Monoclinic Ta5NbN3 from first principles

This crystal was built from Nb2N (P-31m) by replacing 83.3% of the Nb by Ta in an ordered pattern.

We optimised the atoms and lattice with plane-wave PBEsol in VASP, keeping the symmetry. For comparison we relaxed it with the machine-learned potential PET-MAD-S 1.6.

Computing times, on virtual CPUs of a shared server
Method | k-points | One run
PBEsol (VASP) | 7×7×7 | 4 min on 2 CPUs
SCAN (VASP) | 7×7×7 | 6.8 min on 4 CPUs
PET-MAD-S 1.6 | n/a | under 1 s on 1 CPU
One run is the wall time to compute the 9-atom cell from scratch, at fixed geometry with those k-points, plus any analysis of its bands, orbitals and charges, which differs between methods.

The density of states is a broadened average over interpolated bands, and can be 20% or more from the value at the Fermi level itself.

Monoclinic, Cm (No. 8), with a = 5.256 Å, b = 9.132 Å, c = 4.923 Å, β = 90.0°
N 4b (0.500, 0.168, 0.500), 2a (0.001, 0, 0.000)
Ta 4b (0.332, 0.333, 0.246), 2a (0.333, 0, 0.250), 4b (0.167, 0.167, 0.753)
Nb 2a (0.667, 0, 0.751)

At 0 K, PET-MAD-S 1.6 finds no imaginary vibration in a supercell of 72 atoms.

Property | Method and value
Formation energy (eV/atom) | PBEsol gives −1.075, PET-MAD-S 1.6 gives −1.055
Volume per atom (Å³) | PBEsol gives 13.13, PET-MAD-S 1.6 gives 13.37
Bulk modulus (GPa) | PET-MAD-S 1.6 gives 239
Density of states within 0.4 eV of E_F (states/eV per atom) | PBEsol gives 0.37

It has no band gap in PBEsol, and the states at the Fermi level are mainly Ta d.